Magnetic moments of Mg2FeV2O8 (Cmce)

The starting structure is that of Mg2CoV2O8 (Cmce), with Co replaced by Fe.

Method
VASP relaxed the atoms and the lattice in PBE+U, with PBE PAW potentials (O, Mg, V_pv, Fe_pv), a 520 eV cutoff, Gaussian smearing of 0.05 eV, U = 3.25 eV on V d, U = 5.3 eV on Fe d and 4×4×3 k-points along the computed cell's own vectors. r2SCAN was run once at that geometry, with no U, from the same starting spins. The spins are collinear and spin–orbit coupling is left out, so no moment has an orbital part. An atom's moment is the part within a sphere round it, so the atoms' moments needn't add up to the cell's. In a test, such moments on V to Ni lay typically 0.2 to 0.4 μB from measured ordered moments. In a test, a search of spin orders like the one below ended with antiparallel spins for three in four known antiferromagnets, and with parallel ones for seven in eight ferromagnets.

Computing times, on virtual CPUs of a shared server
Method | k-points | Work | Runs | Total CPU time
PBE+U (VASP) | 4×4×3 | 1 cell of 26 atoms, relaxed | 4 | 3.2 h
r2SCAN (VASP) | 4×4×3 | 1 cell of 26 atoms, fixed geometry | 1 | 1.7 h
A total includes any relaxation, mostly from another method's geometry, and further runs for band edges, spin states, other properties or references, whose cells and meshes can differ.

The PBE+U formation energy is against the pure elements, each relaxed by the same method but with no U on V or Fe. It includes the fitted corrections of Wang et al. (2021) that the Materials Project uses: −0.687 eV for each O, −1.700 eV for each V and −2.256 eV for each Fe. In a test on known compounds, such values lay typically 0.05 eV per atom from measured enthalpies, and over 0.18 in one case of ten. It doesn't show whether the crystal is stable against other compounds.

Structure
The crystal is orthorhombic, Cmce (No. 64), with a = 6.183 Å, b = 11.621 Å, c = 8.441 Å. These and the sites are of the conventional cell, and the computed one has 26 atoms.

Element | Site | Position | Spin moment in PBE+U (μB) | Spin moment in r2SCAN (μB)
O | 16g | 0.2734, 0.3819, 0.0007 | 0.00 | 0.02
O | 8f | 0, 0.2513, 0.2253 | 0.00 | 0.00
O | 8f | 0, 0.4990, 0.2470 | 0.01 | 0.04
Mg | 8e | 1/4, 0.3651, 1/4 | 0.00 | 0.00
V | 8f | 0, 0.1224, 0.1189 | 0.08 | 0.06
Fe | 4b | 0, 0, 1/2 | 3.72 | 3.62

Results
Property | Method and value
Net spin moment of the 26-atom cell | PBE+U gives 8.00 μB, r2SCAN gives 8.00 μB
Formation energy | PBE+U gives −2.529 eV/atom
Volume | PBE+U gives 11.66 Å³ per atom

In PBE+U the state given has parallel spins, and a gap at the computed k-points. Its spins started with sizes of 3 μB on V and 5 μB on Fe. The crystal was first relaxed from a start with parallel spins, and one other pattern of signs was then tried at that geometry. The first state is the one given. The other had antiparallel spins that cancel, and lay within 1 meV per atom of Fe of it, above or below. So small a difference leaves the true order open. The relaxation kept the symmetry of the atoms and their starting spins. Any distortions of under 0.02 Å were then averaged out.